Relaxed structures: YScPd2

Films of YScPd2 with (110) faces were cut to different thicknesses. Each has the bulk's composition, and bare surfaces. The in-plane lattice was held at the bulk's, and all atoms relaxed.

The (110) surface of YScPd2 (Fm-3m), 4.8 Å film, relaxed in r2SCAN:
8
Lattice="4.8109 0 0 0 6.8037 0 0 0 15.382" pbc="T T F"
Y 2.405 3.402 6.269
Sc 2.405 0 6.662
Pd 0 1.565 6.792
Pd 0 5.239 6.792
Pd 2.405 1.837 8.59
Pd 2.405 4.967 8.59
Sc 0 3.402 8.72
Y 0 0 9.113

The (110) surface of YScPd2 (Fm-3m), 4.8 Å film, relaxed in PBEsol:
8
Lattice="4.7659 0 0 0 6.74 0 0 0 15.382" pbc="T T F"
Y 2.383 3.37 6.278
Sc 2.383 0 6.656
Pd 0 1.552 6.802
Pd 0 5.188 6.802
Pd 2.383 1.818 8.58
Pd 2.383 4.922 8.58
Sc 0 3.37 8.726
Y 0 0 9.104

The (110) surface of YScPd2 (Fm-3m), 7.1 Å film, relaxed in r2SCAN:
12
Lattice="4.8109 0 0 0 6.8037 0 0 0 17.764" pbc="T T F"
Y 2.405 3.402 6.378
Sc 2.405 0 6.607
Pd 0 1.67 6.696
Pd 0 5.133 6.696
Y 0 0 8.882
Pd 2.405 1.801 8.882
Sc 0 3.402 8.882
Pd 2.405 5.003 8.882
Pd 0 1.67 11.068
Pd 0 5.133 11.068
Sc 2.405 0 11.158
Y 2.405 3.402 11.386

The (110) surface of YScPd2 (Fm-3m), 7.1 Å film, relaxed in PBEsol:
12
Lattice="4.7659 0 0 0 6.74 0 0 0 17.764" pbc="T T F"
Y 2.383 3.37 6.393
Sc 2.383 0 6.627
Pd 0 1.659 6.714
Pd 0 5.081 6.714
Y 0 0 8.882
Pd 2.383 1.79 8.882
Sc 0 3.37 8.882
Pd 2.383 4.95 8.882
Sc 2.383 0 11.137
Pd 0 1.659 11.05
Pd 0 5.081 11.05
Y 2.383 3.37 11.371

The (110) surface of YScPd2 (Fm-3m), 9.5 Å film, relaxed in r2SCAN:
16
Lattice="4.8109 0 0 0 6.8037 0 0 0 20.1461" pbc="T T F"
Y 2.405 3.402 6.21
Sc 2.405 0 6.565
Pd 0 1.593 6.696
Pd 0 5.21 6.696
Pd 2.405 1.795 8.63
Pd 2.405 5.009 8.63
Sc 0 3.402 8.7
Y 0 0 9.039
Y 2.405 3.402 11.107
Sc 2.405 0 11.446
Pd 0 1.607 11.516
Pd 0 5.197 11.516
Pd 2.405 1.809 13.45
Pd 2.405 4.995 13.45
Sc 0 3.402 13.581
Y 0 0 13.936

The (110) surface of YScPd2 (Fm-3m), 9.5 Å film, relaxed in PBEsol:
16
Lattice="4.7659 0 0 0 6.74 0 0 0 20.1461" pbc="T T F"
Y 2.383 3.37 6.242
Sc 2.383 0 6.581
Pd 0 1.585 6.729
Pd 0 5.155 6.729
Pd 2.383 1.779 8.636
Pd 2.383 4.961 8.636
Sc 0 3.37 8.735
Y 0 0 9.044
Y 2.383 3.37 11.102
Sc 2.383 0 11.411
Pd 0 1.591 11.51
Pd 0 5.149 11.51
Pd 2.383 1.785 13.417
Pd 2.383 4.955 13.417
Sc 0 3.37 13.565
Y 0 0 13.904
